Relaxed structures: CoPtNi

Films of CoPtNi with (110) faces were cut to different thicknesses. Each has the bulk's composition, and bare surfaces. The in-plane lattice was held at the bulk's, and all atoms relaxed.

The (110) surface of CoPtNi (I4mm), 3.7 Å film, spin-polarized, relaxed in PBEsol (VASP):
6
Lattice="3.709 0 0 -1.8545 5.2845 0 0 0 14.8545" pbc="T T F"
Pt 0 1.757 6.467
Ni 1.855 3.571 6.615
Co 0 5.241 6.657
Ni 0 3.571 8.24
Co 1.855 5.241 8.198
Pt 1.855 1.757 8.387

The (110) surface of CoPtNi (I4mm), 5.6 Å film, spin-polarized, relaxed in PBEsol (VASP):
9
Lattice="3.709 0 0 -1.8545 5.2845 0 0 0 16.709" pbc="T T F"
Pt 0 1.756 6.46
Ni 1.855 3.621 6.626
Co 0 5.186 6.625
Pt 1.855 1.745 8.355
Ni 0 3.595 8.355
Co 1.855 5.243 8.355
Ni 1.855 3.621 10.083
Co 0 5.186 10.084
Pt 0 1.756 10.249

The (110) surface of CoPtNi (I4mm), 7.4 Å film, spin-polarized, relaxed in PBEsol (VASP):
12
Lattice="3.709 0 0 -1.8545 5.2845 0 0 0 18.5635" pbc="T T F"
Pt 0 1.766 6.468
Ni 1.855 3.611 6.633
Co 0 5.179 6.649
Pt 1.855 1.744 8.338
Co 1.855 5.226 8.313
Ni 0 3.612 8.388
Pt 0 1.744 10.226
Ni 1.855 3.612 10.175
Co 0 5.226 10.25
Ni 0 3.611 11.931
Co 1.855 5.179 11.915
Pt 1.855 1.766 12.095

The (110) surface of CoPtNi (I4mm), 9.3 Å film, spin-polarized, relaxed in PBEsol (VASP):
15
Lattice="3.709 0 0 -1.8545 5.2845 0 0 0 20.418" pbc="T T F"
Pt 0 1.751 6.46
Ni 1.855 3.617 6.635
Co 0 5.179 6.648
Pt 1.855 1.751 8.339
Co 1.855 5.223 8.336
Ni 0 3.605 8.386
Pt 0 1.746 10.209
Ni 1.855 3.636 10.209
Co 0 5.21 10.209
Ni 0 3.605 12.032
Pt 1.855 1.751 12.079
Co 1.855 5.223 12.082
Ni 1.855 3.617 13.783
Co 0 5.179 13.77
Pt 0 1.751 13.958
